Relaxed structures: EuRu4P12

In EuRu4P12, one Ru atom in 8 was replaced by Rh or Os. All runs used one cell of 34 atoms, in which the atoms and the lattice relaxed.

Rh substituting for Ru in EuRu4P12 (Im-3), 1 in 8, spin-polarized, relaxed in LDA:
{"group": "R-3", "cell": {"a": 11.269, "c": 13.823}, "sites": [["Eu", "6c", 0, 0, 0.2485], ["P", "18f", 0.0229, 0.1912, 0.5838], ["P", "18f", 0.023, 0.1901, 0.0828], ["P", "18f", 0.0469, 0.5956, 0.8457], ["P", "18f", 0.0473, 0.5956, 0.3458], ["Rh", "3b", 0, 0, 0.5], ["Ru", "3a", 0, 0, 0], ["Ru", "9d", 0, 0.5, 0.5], ["Ru", "9e", 0, 0.5, 0]]}

Os substituting for Ru in EuRu4P12 (Im-3), 1 in 8, spin-polarized, relaxed in LDA:
{"group": "R-3", "cell": {"a": 11.281, "c": 13.813}, "sites": [["Eu", "6c", 0, 0, 0.25], ["Os", "3b", 0, 0, 0.5], ["P", "18f", 0.023, 0.1904, 0.0826], ["P", "18f", 0.0232, 0.1909, 0.5831], ["P", "18f", 0.0467, 0.5956, 0.3457], ["P", "18f", 0.047, 0.5956, 0.8456], ["Ru", "3a", 0, 0, 0], ["Ru", "9d", 0, 0.5, 0.5], ["Ru", "9e", 0, 0.5, 0]]}
